Relaxed structures from a DFT study of Ti on Ca's site in CaF2 (Fm-3m)

They can include metastable forms and reference structures, such as a clean host or a free molecule. Learned potentials proposed many of the starting structures, and made any amorphous part.

A periodic cell (Ca38F78Ti, atomic moments summing to 1.8 μB), relaxed in r2SCAN:
117
Lattice="-8.1575 5.4383 8.1575 -8.1575 -8.1575 5.4383 8.1575 5.4383 8.1575" pbc="T T T"
Ti -0.001 0 0.002
F -1.319 -1.321 1.324
Ca -2.702 0 2.701
F -4.084 -4.084 4.08
F -4.073 -1.358 4.077
F -1.362 -1.361 4.068
F -4.071 1.357 4.072
F -1.361 1.359 4.07
F 1.362 1.36 4.067
Ca -5.456 -5.454 5.44
Ca -2.725 -2.723 5.439
Ca -5.436 0.002 5.435
Ca 0.001 -0.002 5.433
Ca -2.723 2.719 5.437
Ca 2.723 2.719 5.437
F -6.838 -6.837 6.761
F -6.795 -4.091 6.801
F -4.085 -4.083 6.802
F -6.801 -1.359 6.8
F -4.079 -1.359 6.798
F -1.359 -1.359 6.8
F -6.796 1.372 6.794
F -4.086 1.365 6.798
F -1.36 1.359 6.793
F 1.36 1.359 6.795
F -6.841 4.119 6.837
F -4.093 4.077 6.796
F -1.364 4.077 6.799
F 1.365 4.078 6.799
F 4.092 4.08 6.799
Ca -8.158 -5.455 8.142
Ca -5.435 -2.719 8.162
Ca -8.158 0.009 8.158
Ca -2.725 0.005 8.159
Ca -5.458 2.736 8.157
Ca 0 2.715 8.162
Ca -2.728 5.438 8.156
Ca 2.727 5.439 8.161
F -9.517 -4.083 9.513
F -6.797 -4.084 9.514
F -4.074 -4.076 9.524
F -9.518 -1.355 9.519
F -6.797 -1.354 9.517
F -4.076 -1.358 9.524
F -1.362 -1.355 9.529
F -9.52 1.371 9.518
F -6.797 1.372 9.52
F -4.084 1.366 9.515
F -1.361 1.354 9.522
F 1.362 1.354 9.52
F -6.838 4.117 9.478
F -4.094 4.078 9.52
F -1.365 4.079 9.517
F 1.363 4.079 9.521
F 4.094 4.077 9.518
Ca -8.157 -2.723 10.874
Ca -2.701 -2.717 10.893
Ca -10.88 0.002 10.878
Ca -5.436 0.004 10.878
Ca 0 -0.015 10.894
Ca -8.159 2.734 10.861
Ca -2.722 2.715 10.878
Ca 2.722 2.717 10.878
Ca -5.458 5.436 10.862
Ca -0.002 5.442 10.882
F -12.251 -1.357 12.238
F -9.52 -1.36 12.235
F -6.794 -1.359 12.239
F -4.064 -1.358 12.236
F -1.361 1.347 12.235
F 1.361 1.348 12.237
F -9.52 1.365 12.236
F -6.797 1.365 12.234
F -4.073 1.353 12.241
F -6.796 4.074 12.227
F -4.082 4.078 12.232
F -1.361 4.073 12.239
F 1.36 4.075 12.237
F -4.085 6.795 12.232
F -1.362 6.802 12.241
F 1.359 6.803 12.243
F -1.32 -1.399 12.278
Ca -8.158 0.005 13.594
Ca -2.699 -0.017 13.6
Ca -5.433 2.715 13.597
Ca 0 2.71 13.598
Ca -2.723 5.439 13.594
Ca -0.003 8.173 13.613
F -1.318 -1.399 14.919
F -12.251 -1.36 14.957
F -9.523 -1.358 14.957
F -6.795 -1.358 14.957
F -4.066 -1.358 14.959
F -1.362 1.35 14.961
F -9.518 1.361 14.961
F -6.797 1.361 14.963
F -4.072 1.355 14.958
F -6.799 4.078 14.956
F -4.078 4.078 14.958
F -1.357 4.079 14.956
F -4.073 6.802 14.954
F -1.363 6.809 14.955
F -1.32 9.557 14.993
Ca -10.881 0.001 16.319
Ca -5.436 0 16.319
Ca -8.16 2.721 16.323
Ca -2.722 2.718 16.32
Ca -5.433 5.442 16.316
Ca -2.7 8.174 16.315
F -9.52 1.36 17.688
F -6.797 1.36 17.688
F -4.087 1.362 17.683
F -6.796 4.08 17.687
F -4.084 4.078 17.678
F -4.074 6.804 17.675
Ca -5.454 2.721 19.054
F -6.839 4.04 20.432

A periodic cell (Ca38F78Ti, charge -2, atomic moments summing to 1.7 μB), relaxed in r2SCAN:
117
Lattice="-8.1575 5.4383 8.1575 -8.1575 -8.1575 5.4383 8.1575 5.4383 8.1575" pbc="T T T"
F -1.421 -1.36 1.363
Ca -2.689 -0.013 2.71
F -4.09 -4.077 4.08
F -4.088 -1.355 4.082
F -1.38 -1.354 4.087
F -4.084 1.365 4.064
F -1.387 1.376 4.094
F 1.353 1.362 4.098
Ca -2.71 -2.724 5.421
Ca 2.723 2.691 5.429
Ca -5.457 -5.473 5.456
Ca -5.437 0.022 5.451
Ca -0.025 0.02 5.458
Ca -2.749 2.724 5.458
F -6.803 -6.74 6.806
F -6.804 -4.059 6.801
F -4.083 -4.077 6.8
F -6.804 -1.362 6.789
F -4.083 -1.372 6.791
F -1.361 -1.371 6.795
F -4.074 1.347 6.778
F -6.805 1.352 6.781
F -1.367 1.373 6.815
F 1.358 1.356 6.822
F -6.805 4.086 6.75
F -4.071 4.089 6.784
F -1.347 4.076 6.796
F 1.364 4.058 6.799
F 4.091 4.061 6.798
Ca -8.185 -0.02 8.132
Ca -2.717 -0.014 8.149
Ca -8.15 -5.481 8.153
Ca -5.439 -2.724 8.164
Ca -0.004 2.712 8.183
Ca -5.52 2.794 8.332
Ti -7.99 5.27 8.337
F -6.873 1.193 9.448
F -3.923 4.147 9.449
F -9.527 -4.084 9.518
F -6.799 -4.103 9.518
F -4.082 -4.08 9.521
F -9.529 -1.379 9.509
F -6.8 -1.413 9.511
F -4.079 -1.38 9.52
F -1.352 -1.374 9.489
F -9.536 1.347 9.51
F -4.005 1.279 9.462
F -1.348 1.353 9.533
F 1.363 1.352 9.534
F -1.315 4.077 9.519
F 1.368 4.074 9.524
F 4.057 4.074 9.518
Ca -7.989 2.795 10.801
F -5.559 2.834 10.764
Ca -5.522 5.262 10.802
Ca -8.148 -2.731 10.865
Ca -2.703 -2.711 10.907
Ca -10.861 0.021 10.873
Ca -0.021 -0.025 10.913
Ca -5.445 0.09 10.87
Ca -2.824 2.72 10.874
Ca 2.721 2.717 10.884
Ca -0.004 5.433 10.883
F -9.511 -1.361 12.215
F -6.812 -1.391 12.235
F -4.115 -1.377 12.239
F -12.236 -1.334 12.224
F -1.429 -1.3 12.174
F 1.362 1.349 12.242
F -1.35 1.394 12.244
F -1.344 4.09 12.236
F 1.362 4.076 12.237
F -4.071 6.811 12.25
F -1.348 6.806 12.238
F 1.357 6.801 12.231
F -9.542 1.35 12.254
F -6.852 1.269 12.311
F -4.017 1.287 12.295
F -4.004 4.127 12.317
F -6.873 4.139 12.405
Ca -5.444 2.714 13.491
Ca -10.866 -2.696 13.574
Ca -5.436 -2.725 13.584
Ca -8.176 -0.009 13.602
Ca -2.679 -0.045 13.602
Ca -0.007 2.712 13.59
Ca -2.723 5.453 13.599
Ca 0.009 8.181 13.635
F -1.304 -1.422 14.926
F -1.377 4.054 14.943
F -1.375 6.801 14.945
F -9.515 -1.362 14.964
F -6.793 -1.37 14.954
F -4.068 -1.369 14.959
F -12.228 -1.344 14.953
F -4.08 1.35 14.959
F -1.358 1.338 14.97
F -9.526 1.353 14.975
F -6.802 1.355 14.964
F -6.8 4.073 15.017
F -4.089 4.069 14.975
F -4.082 6.789 14.977
F -1.313 9.565 15.008
Ca -10.898 -0.016 16.325
Ca -5.441 0.004 16.305
Ca -8.149 2.71 16.322
Ca -2.74 2.704 16.311
Ca -5.44 5.423 16.328
Ca -2.684 8.177 16.326
F -9.525 1.353 17.696
F -6.796 1.357 17.661
F -4.092 1.361 17.677
F -6.797 4.077 17.718
F -4.077 4.076 17.682
F -4.083 6.802 17.682
Ca -5.46 2.716 19.081
F -6.848 4.035 20.456

A periodic cell (Ca38F78Ti, charge -3, atomic moments summing to 2.1 μB), relaxed in r2SCAN:
117
Lattice="-8.1575 5.4383 8.1575 -8.1575 -8.1575 5.4383 8.1575 5.4383 8.1575" pbc="T T T"
F -1.319 -1.38 1.319
Ca -2.656 0.175 2.559
F -1.354 -1.364 4.035
F -4.071 -4.087 4.058
F -4.078 -1.361 4.059
F -4.123 1.325 4.123
F 1.38 1.363 4.057
F -1.276 1.292 4.171
Ca -2.697 2.7 5.346
Ca -5.491 -5.448 5.428
Ca -2.719 -2.687 5.392
Ca -5.411 0.011 5.437
Ca 0.014 -0.008 5.432
Ca 2.718 2.732 5.394
F -6.772 -6.825 6.773
F -6.773 -4.062 6.788
F -4.075 -4.065 6.769
F -4.061 -1.356 6.78
F -1.353 -1.363 6.753
F -6.77 -1.327 6.813
F -6.795 1.356 6.784
F -4.059 1.362 6.803
F -1.355 1.351 6.807
F 1.375 1.359 6.787
F -6.757 4.056 6.757
F -4.047 4.08 6.785
F -1.355 4.078 6.799
F 1.338 4.056 6.766
F 4.064 4.062 6.766
Ca -8.328 -5.485 8.002
Ca -0.002 2.707 8.149
Ca -5.45 2.752 8.134
Ca 2.664 5.388 8.14
Ca -5.441 -2.738 8.153
Ca -8.158 0.022 8.155
Ca -2.699 -0.005 8.238
F -4.137 -1.389 9.446
F -1.272 -1.419 9.389
F -6.797 -4.071 9.499
F -4.077 -4.072 9.503
F -9.518 -1.345 9.501
F -6.805 -1.348 9.509
F -6.795 1.349 9.502
F -9.521 1.362 9.498
F -4.108 1.406 9.476
F -1.323 1.427 9.464
F 1.377 1.365 9.505
F -6.756 4.056 9.518
F -4.059 4.092 9.51
F -1.358 4.106 9.514
F 1.329 4.069 9.524
F 4.065 4.054 9.501
F -9.48 -4.017 9.563
Ca -8.151 2.757 10.828
Ca -5.461 5.451 10.838
Ca -8.152 -2.712 10.853
Ca -10.879 0.001 10.852
Ca -5.356 0.004 10.878
Ca -2.711 2.66 10.887
Ca 2.73 2.721 10.863
Ca -0.011 5.476 10.875
Ca -2.663 -2.535 10.998
Ca -0.163 -0.042 11.004
F -2.5 -0.207 11.142
F -12.234 -1.35 12.227
F -9.545 -1.358 12.219
F -6.874 -1.355 12.22
F -9.523 1.363 12.207
F -6.819 1.37 12.207
F 1.396 1.386 12.22
F -6.798 4.089 12.232
F -4.075 4.123 12.228
F 1.385 4.122 12.215
F -1.358 4.177 12.23
F -4.069 6.816 12.219
F -1.36 6.847 12.227
F 1.358 6.821 12.229
F -4.286 -1.424 12.278
F -4.161 1.459 12.252
F -1.271 1.586 12.271
Ca -10.883 -2.719 13.589
Ti -0.178 -2.528 13.584
Ca -8.166 0.012 13.568
Ca -2.707 0.003 13.581
Ca -5.458 2.758 13.579
Ca 0.059 2.789 13.587
Ca -2.718 5.468 13.595
Ca 0.009 8.21 13.598
F -6.874 -1.352 14.941
F -4.282 -1.436 14.887
F -12.231 -1.339 14.944
F -9.546 -1.335 14.944
F -9.525 1.372 14.927
F -6.813 1.355 14.919
F -4.164 1.464 14.914
F -1.288 1.577 14.882
F -4.079 6.814 14.944
F -1.355 6.834 14.947
F -6.79 4.087 14.963
F -4.073 4.118 14.951
F -1.35 4.166 14.952
F -1.32 9.517 14.951
F -2.518 -0.194 16.039
Ca -10.882 0.043 16.317
Ca -5.343 -0.002 16.283
Ca -2.711 2.643 16.289
Ca -8.134 2.699 16.299
Ca -5.436 5.446 16.332
Ca -2.703 8.227 16.29
F -6.78 1.355 17.631
F -9.516 1.372 17.668
F -4.107 1.395 17.708
F -6.78 4.086 17.679
F -4.067 4.08 17.661
F -4.064 6.799 17.66
Ca -5.468 2.729 19.046
F -6.773 4.053 20.4

A periodic cell (Ca38F78Ti, charge -1, atomic moments summing to 2.2 μB), relaxed in r2SCAN:
117
Lattice="-8.1575 5.4383 8.1575 -8.1575 -8.1575 5.4383 8.1575 5.4383 8.1575" pbc="T T T"
F -1.343 -1.358 1.354
Ca -2.686 -0.013 2.705
F -4.08 -4.085 4.081
F -4.084 -1.358 4.077
F -1.378 -1.364 4.076
F -4.076 1.356 4.072
F -1.376 1.365 4.085
F 1.36 1.357 4.081
Ca -5.455 -5.475 5.448
Ca -2.714 -2.722 5.428
Ca -5.439 0.006 5.442
Ca -2.737 2.723 5.447
Ca 2.721 2.696 5.43
Ca -0.025 0.02 5.467
F -6.807 -6.814 6.795
F -6.802 -4.093 6.797
F -4.082 -4.08 6.796
F -6.805 -1.379 6.785
F -4.082 -1.366 6.792
F -1.366 -1.363 6.803
F -6.799 1.352 6.777
F -4.088 1.357 6.802
F -1.373 1.373 6.815
F 1.36 1.358 6.814
F -6.808 4.082 6.816
F -4.079 4.077 6.779
F -1.347 4.08 6.79
F 1.372 4.067 6.796
F 4.097 4.066 6.797
Ca -8.154 -5.482 8.145
Ca -8.185 -0.035 8.127
Ca -5.434 -2.734 8.159
Ca -2.723 -0.009 8.163
Ca 0.008 2.717 8.173
Ti -8.081 5.356 8.238
Ca -5.467 2.739 8.252
F -6.881 1.181 9.44
F -3.911 4.154 9.438
F -9.522 -4.091 9.509
F -6.798 -4.112 9.511
F -4.075 -4.088 9.523
F -9.53 -1.379 9.506
F -6.8 -1.429 9.506
F -4.081 -1.376 9.52
F -1.357 -1.366 9.507
F -4.041 1.317 9.493
F -9.536 1.352 9.514
F -1.351 1.356 9.527
F 1.36 1.353 9.531
F -1.294 4.084 9.511
F 1.391 4.077 9.519
F 4.094 4.075 9.514
F -5.849 3.121 10.466
Ca -5.467 5.335 10.85
Ca -8.147 -2.738 10.861
Ca -2.702 -2.714 10.9
Ca -10.87 0.012 10.867
Ca -5.455 0.036 10.86
Ca -0.015 -0.024 10.908
Ca -8.063 2.737 10.853
Ca -2.765 2.734 10.861
Ca 2.727 2.714 10.882
Ca 0.008 5.437 10.88
F -6.804 -1.379 12.232
F -4.101 -1.365 12.232
F -12.24 -1.347 12.226
F -9.504 -1.348 12.215
F -1.39 -1.34 12.217
F -4.067 1.34 12.246
F 1.364 1.341 12.24
F -9.513 1.362 12.237
F -1.363 1.378 12.235
F -1.349 4.084 12.227
F 1.362 4.069 12.233
F -4.085 6.784 12.232
F -1.354 6.801 12.237
F 1.362 6.8 12.231
F -6.818 1.311 12.276
F -4.041 4.095 12.275
F -6.878 4.143 12.41
Ca -10.852 -2.695 13.567
Ca -5.427 -2.721 13.588
Ca -8.154 0.002 13.598
Ca -2.7 -0.025 13.585
Ca -5.454 2.726 13.553
Ca -0.006 2.702 13.584
Ca -2.724 5.438 13.59
Ca 0.007 8.168 13.63
F -6.788 -1.365 14.949
F -1.311 -1.416 14.908
F -4.083 1.354 14.947
F -1.378 4.048 14.934
F -1.371 6.795 14.946
F -9.508 -1.354 14.955
F -4.06 -1.366 14.958
F -12.235 -1.345 14.954
F -1.361 1.331 14.96
F -9.522 1.356 14.966
F -6.8 1.359 14.97
F -6.803 4.075 15.03
F -4.089 4.074 14.966
F -4.076 6.792 14.964
F -1.311 9.562 15.004
Ca -10.888 -0.011 16.32
Ca -5.436 -0.002 16.308
Ca -8.156 2.714 16.331
Ca -2.736 2.7 16.31
Ca -5.438 5.429 16.331
Ca -2.684 8.17 16.321
F -9.52 1.351 17.697
F -6.796 1.353 17.684
F -4.092 1.357 17.673
F -6.798 4.075 17.724
F -4.082 4.07 17.68
F -4.082 6.803 17.676
Ca -5.457 2.713 19.076
F -6.854 4.027 20.456

A periodic cell (Ca38F78Ti, charge +1, atomic moments summing to 0.9 μB), relaxed in r2SCAN:
117
Lattice="-8.1575 5.4383 8.1575 -8.1575 -8.1575 5.4383 8.1575 5.4383 8.1575" pbc="T T T"
Ti 0 0 0
F -1.243 -1.23 1.232
Ca -2.717 0.001 2.718
F -1.36 -1.36 4.036
F -1.36 1.366 4.035
F 1.361 1.364 4.026
F -4.08 -4.08 4.08
F -4.075 -1.357 4.074
F -4.074 1.356 4.074
Ca -5.437 -5.434 5.436
Ca -2.721 -2.718 5.444
Ca -5.438 -0.004 5.437
Ca 0 0.001 5.427
Ca -2.721 2.722 5.433
Ca 2.721 2.721 5.431
F -6.916 -6.922 6.665
F -6.796 -4.119 6.797
F -4.083 -4.082 6.798
F -6.807 -1.359 6.799
F -4.08 -1.359 6.797
F -1.353 -1.359 6.798
F -6.798 1.4 6.797
F -4.084 1.364 6.799
F -1.36 1.358 6.776
F 1.359 1.359 6.775
F -4.124 4.078 6.795
F -1.375 4.083 6.795
F 1.374 4.082 6.793
F 4.119 4.077 6.795
F -6.916 4.203 6.931
Ca 0 2.723 8.147
Ca -8.158 -5.433 8.156
Ca -5.437 -2.713 8.159
Ca -8.158 0.014 8.16
Ca -2.722 0.001 8.151
Ca -5.438 2.716 8.157
Ca -2.727 5.439 8.157
Ca 2.727 5.438 8.157
F -6.907 4.192 9.403
F -9.514 -4.072 9.511
F -6.8 -4.074 9.512
F -4.074 -4.074 9.52
F -4.075 -1.36 9.523
F -9.516 -1.336 9.517
F -6.797 -1.338 9.515
F -9.518 1.412 9.523
F -6.796 1.405 9.524
F -4.081 1.363 9.513
F -1.358 1.354 9.511
F 1.359 1.354 9.508
F -4.118 4.075 9.518
F -1.372 4.074 9.511
F 1.374 4.075 9.512
F 4.124 4.076 9.517
F -1.36 -1.359 9.556
Ca -8.157 -2.709 10.88
Ca -2.717 -2.719 10.877
Ca -10.876 0.006 10.878
Ca -5.437 0.004 10.879
Ca 0.002 0 10.87
Ca -8.154 2.719 10.882
Ca -2.719 2.713 10.875
Ca 2.721 2.716 10.874
Ca -5.441 5.433 10.875
Ca 0 5.429 10.873
F -12.276 -1.355 12.236
F -9.529 -1.355 12.24
F -6.783 -1.356 12.242
F -4.033 -1.356 12.235
F -1.36 1.307 12.229
F 1.361 1.315 12.229
F -9.515 1.367 12.243
F -6.798 1.365 12.243
F -4.075 1.355 12.242
F -6.798 4.078 12.201
F -4.082 4.077 12.23
F -1.359 4.054 12.238
F 1.36 4.058 12.236
F -4.084 6.791 12.232
F -1.358 6.792 12.24
F 1.356 6.793 12.243
F -1.243 -1.488 12.364
Ca -8.157 -0.003 13.605
Ca -2.719 0.002 13.601
Ca -5.435 2.718 13.602
Ca 0.001 2.706 13.593
Ca -2.72 5.432 13.593
Ca -0.004 8.153 13.597
F -1.248 -1.468 14.837
F -12.282 -1.358 14.956
F -9.533 -1.364 14.96
F -6.784 -1.363 14.959
F -4.038 -1.358 14.96
F -1.359 1.325 14.956
F -9.517 1.36 14.975
F -6.797 1.361 14.98
F -4.073 1.355 14.957
F -6.805 4.079 14.955
F -4.077 4.078 14.956
F -1.35 4.079 14.954
F -4.075 6.801 14.952
F -1.362 6.833 14.956
F -1.249 9.627 15.073
Ca -10.879 -0.003 16.32
Ca -5.437 -0.001 16.322
Ca -8.158 2.718 16.326
Ca -2.719 2.725 16.317
Ca -5.436 5.438 16.308
Ca -2.721 8.154 16.311
F -9.519 1.354 17.72
F -6.798 1.354 17.726
F -4.084 1.366 17.68
F -6.797 4.079 17.712
F -4.082 4.079 17.678
F -4.077 6.801 17.671
Ca -5.44 2.724 19.035
F -6.907 3.966 20.506

A periodic cell (Ca19F40Ti, charge +2), relaxed in HSE06:
60
Lattice="-2.7192 5.4383 8.1575 8.1575 5.4383 2.7192 -8.1575 5.4383 -2.7192" pbc="T T T"
F -7.062 6.478 -1.83
F -4.166 4.041 -1.289
F -4.25 6.781 -1.308
Ca -0.014 5.444 0.023
Ca -2.819 8.046 0.01
Ca -2.741 2.742 0.08
Ca -5.43 5.387 0.067
Ti -0.158 10.709 0.162
F -6.807 6.804 1.216
F 1.112 9.524 1.231
F -1.364 6.833 1.346
F -1.261 9.635 1.273
F 1.375 3.949 1.377
F -1.37 4.041 1.445
F -4.074 4.062 1.419
F -4.108 6.745 1.441
F 1.439 6.747 1.386
F -4.014 9.464 1.383
Ca 2.776 5.384 2.741
Ca -0.024 2.792 2.812
Ca -2.736 5.43 2.8
Ca 0.019 8.059 2.77
Ca -5.461 8.154 2.752
Ca -2.798 10.864 2.793
F 6.888 6.573 3.992
F -1.364 6.763 3.999
F -1.369 9.501 4
F 1.354 9.491 4.022
F -1.389 12.243 4.04
F 1.391 4.09 4.104
F 1.405 6.782 4.088
F 4.13 6.777 4.097
F -6.94 9.483 4.112
F -4.144 9.521 4.106
F -4.071 12.221 4.11
F -1.348 4.059 4.247
F -4.097 6.812 4.224
F -9.795 10.076 4.336
Ca -2.66 8.207 5.421
Ca -0.008 10.9 5.379
Ca -2.772 13.55 5.431
Ca 0.031 5.525 5.462
Ca 2.724 8.131 5.459
Ca -5.497 10.831 5.468
F -1.081 7.148 6.522
F 1.361 9.532 6.744
F 1.463 6.781 6.847
F -4.117 9.385 6.843
F -1.385 9.735 6.776
F -4.158 12.196 6.802
F 1.341 12.205 6.768
F -1.383 12.462 6.818
F 4.071 9.5 6.893
F -3.604 6.486 7.061
Ca 0.029 8.206 8.078
Ca 2.697 10.84 8.115
Ca 0.064 13.521 8.207
F 1.43 9.499 9.496
F 1.543 12.229 9.519
F 4.18 9.533 9.786

A periodic cell (Ca19F40Ti, charge +1, net moment 1 μB), relaxed in HSE06:
60
Lattice="-2.7192 5.4383 8.1575 8.1575 5.4383 2.7192 -8.1575 5.4383 -2.7192" pbc="T T T"
F -6.929 6.678 -1.495
F -4.122 4.071 -1.346
F -4.13 6.808 -1.346
Ti 0.001 0.001 0.001
Ca -2.717 2.723 0.013
Ca -5.437 5.436 0.003
Ca 0.001 5.439 0.001
Ca -2.719 8.155 0.007
F -1.223 9.639 1.228
F 1.245 9.621 1.241
F -6.792 6.805 1.306
F 1.382 4.05 1.355
F -4.07 4.082 1.378
F -1.354 4.063 1.386
F -4.071 6.794 1.38
F -1.353 6.828 1.381
F 1.386 6.816 1.356
F -4.024 9.511 1.365
Ca 0.007 2.724 2.721
Ca 2.751 5.437 2.721
Ca -5.437 8.158 2.72
Ca 0.014 8.155 2.719
Ca -2.72 10.88 2.72
Ca -2.72 5.441 2.751
F 6.919 6.695 3.964
F -1.371 9.508 4.027
F 1.365 9.514 4.034
F -1.372 12.246 4.035
F -1.346 4.07 4.132
F 1.38 4.084 4.073
F -4.082 6.805 4.133
F -1.345 6.807 4.123
F 1.379 6.796 4.072
F 4.126 6.803 4.084
F -6.851 9.511 4.074
F -4.098 9.523 4.086
F -4.096 12.234 4.087
F -9.651 9.639 4.212
Ca 0.003 5.442 5.439
Ca -2.724 8.162 5.438
Ca 2.72 8.158 5.439
Ca -5.468 10.875 5.437
Ca 0.003 10.88 5.408
Ca -2.731 13.594 5.44
F 1.314 6.803 6.794
F -4.099 9.488 6.804
F -1.363 9.501 6.773
F 1.353 9.521 6.781
F 4.075 9.514 6.844
F 1.354 12.232 6.779
F -4.103 12.253 6.803
F -1.364 12.267 6.777
F -3.946 6.677 6.935
F -1.479 6.696 6.914
Ca 0 8.161 8.146
Ca 2.72 10.875 8.156
Ca 0.002 13.593 8.152
F 1.405 9.509 9.504
F 1.413 12.246 9.505
F 4.195 9.621 9.637

A periodic cell (Ca19F40Ti, net moment 2 μB), relaxed in HSE06:
60
Lattice="-2.7192 5.4383 8.1575 8.1575 5.4383 2.7192 -8.1575 5.4383 -2.7192" pbc="T T T"
F -4.085 4.076 -1.358
F -6.833 6.762 -1.399
F -4.086 6.802 -1.358
Ti 0 0.001 0.002
Ca -2.702 2.704 0.004
Ca -5.444 5.439 -0.017
Ca 0 5.439 0.001
Ca -2.703 8.174 0.002
F -6.794 6.799 1.346
F -1.319 9.555 1.324
F 1.325 9.554 1.321
F -4.076 4.077 1.363
F -1.357 4.074 1.365
F 1.365 4.072 1.358
F -4.075 6.801 1.363
F -1.356 6.807 1.365
F 1.366 6.806 1.358
F -4.064 9.518 1.363
Ca 0.001 2.704 2.704
Ca -2.721 5.44 2.721
Ca 2.721 5.438 2.722
Ca -5.436 8.158 2.722
Ca 0.002 8.175 2.706
Ca -2.7 10.878 2.713
F 6.838 6.762 4.044
F -1.358 4.076 4.089
F 1.363 4.076 4.077
F -4.081 6.797 4.094
F -1.358 6.801 4.087
F 1.364 6.801 4.076
F 4.092 6.798 4.082
F -6.811 9.518 4.076
F -4.08 9.517 4.082
F -1.359 9.514 4.071
F 1.365 9.518 4.066
F -9.557 9.556 4.115
F -4.08 12.239 4.081
F -1.358 12.241 4.073
Ca -0.016 5.441 5.446
Ca 2.72 8.158 5.441
Ca -5.438 10.879 5.436
Ca 0.003 10.876 5.437
Ca -2.72 8.143 5.452
Ca -2.723 13.611 5.452
F -4.041 6.761 6.838
F -1.399 6.762 6.834
F 1.346 6.797 6.795
F -4.083 9.51 6.8
F -1.361 9.511 6.794
F 1.358 9.516 6.796
F 4.077 9.52 6.811
F -4.082 12.243 6.801
F -1.361 12.245 6.794
F 1.357 12.239 6.795
Ca -0.012 8.143 8.155
Ca 2.727 10.877 8.175
Ca -0.013 13.613 8.156
F 1.368 9.515 9.518
F 1.369 12.241 9.518
F 4.116 9.555 9.556

A periodic cell (Ca19F40Ti, charge -1, net moment 3 μB), relaxed in HSE06:
60
Lattice="-2.7192 5.4383 8.1575 8.1575 5.4383 2.7192 -8.1575 5.4383 -2.7192" pbc="T T T"
F -6.808 6.72 -1.367
F -4.071 6.784 -1.349
Ca -2.732 2.689 -0.028
Ca -5.453 5.322 -0.019
Ca -2.711 8.145 0.018
Ti 0.051 10.796 0.054
F 1.277 6.589 1.302
F -1.355 4.032 1.354
F 1.365 3.979 1.361
F 4.091 4.048 1.397
F -4.03 4.079 1.403
F -6.8 6.789 1.365
F -4.089 6.769 1.355
F -1.377 6.769 1.366
F -4.086 9.502 1.369
F -1.351 9.503 1.353
F 2.278 8.586 2.289
Ca 0.013 2.657 2.697
Ca -2.703 5.428 2.724
Ca 2.701 5.444 2.714
Ca -5.452 8.136 2.71
Ca 0.102 8.166 2.702
Ca -2.689 10.851 2.703
F 6.843 6.728 4.027
F -1.356 4.054 4.072
F 1.348 4.052 4.068
F 1.347 6.739 4.129
F -4.072 6.781 4.058
F -1.34 6.783 4.092
F 4.106 6.771 4.088
F -9.534 9.512 4.083
F -6.8 9.501 4.062
F -4.076 9.498 4.064
F -1.372 9.499 4.083
F -4.062 12.237 4.065
F -1.363 12.228 4.077
F 1.287 9.577 4.277
Ca -2.708 8.119 5.447
Ca 2.712 8.162 5.408
Ca -5.409 10.887 5.404
Ca -0.011 5.405 5.465
Ca -0.016 10.885 5.488
Ca -2.716 13.602 5.461
F -6.608 9.566 6.719
F -1.399 6.73 6.845
F -4.109 6.827 6.752
F 1.358 6.789 6.796
F -4.014 9.515 6.771
F -1.334 9.473 6.806
F 4.085 9.507 6.824
F -4.081 12.239 6.79
F -1.371 12.229 6.799
F 1.358 12.237 6.825
F 1.37 9.499 6.883
Ca -2.737 10.822 8.143
Ca 0.002 8.1 8.184
Ca 2.738 10.859 8.188
Ca -0.032 13.612 8.268
F 1.373 12.173 9.507
F 4.123 9.546 9.571

A periodic cell (Ca19F40Ti, charge -2, net moment 2 μB), relaxed in HSE06:
60
Lattice="-2.7192 5.4383 8.1575 8.1575 5.4383 2.7192 -8.1575 5.4383 -2.7192" pbc="T T T"
F -6.799 6.832 -1.37
Ca -5.513 5.247 -0.082
Ca -2.785 2.676 -0.029
Ca -2.733 8.145 0.015
Ti 0.146 10.706 0.163
F -1.345 4.025 1.325
F 1.271 6.627 1.3
F -1.377 6.762 1.348
F 1.371 4.04 1.357
F 4.087 4.039 1.39
F -3.984 4.118 1.439
F -6.816 6.79 1.355
F -4.086 6.805 1.358
F -4.129 9.515 1.365
F -1.448 9.48 1.365
Ca 0.175 8.232 2.649
F 2.587 8.283 2.612
Ca 0.01 2.667 2.681
Ca -2.695 5.458 2.714
Ca 2.698 5.504 2.721
Ca -5.469 8.131 2.699
Ca -2.675 10.835 2.715
F -1.368 4.059 4.036
F 6.85 6.718 4.027
F -4.074 6.78 4.045
F -9.538 9.5 4.002
F -6.799 9.515 4.05
F 1.331 4.045 4.058
F 4.154 6.734 4.127
F -1.37 6.782 4.105
F -4.08 9.493 4.061
F -1.373 9.511 4.106
F -4.071 12.236 4.062
F -1.374 12.24 4.078
F 1.312 6.698 4.166
F 1.286 9.582 4.265
Ca 2.722 8.158 5.333
Ca -5.424 10.892 5.39
Ca -0.035 5.408 5.466
Ca -2.712 8.117 5.452
Ca -0.016 10.903 5.489
Ca -2.729 13.61 5.456
F -4.149 6.879 6.719
F -6.617 9.552 6.713
F 1.361 6.806 6.792
F -4.019 9.548 6.757
F -1.337 9.479 6.809
F 4.081 9.503 6.822
F -6.791 12.213 6.794
F -1.389 12.222 6.793
F 1.366 12.228 6.792
F -4.097 12.254 6.777
F -1.402 6.735 6.85
F 1.373 9.499 6.864
Ca -2.745 10.839 8.135
Ca 0.005 8.112 8.181
Ca 2.744 10.86 8.172
Ca -0.089 13.663 8.342
F 1.386 12.12 9.469
F 4.119 9.557 9.574
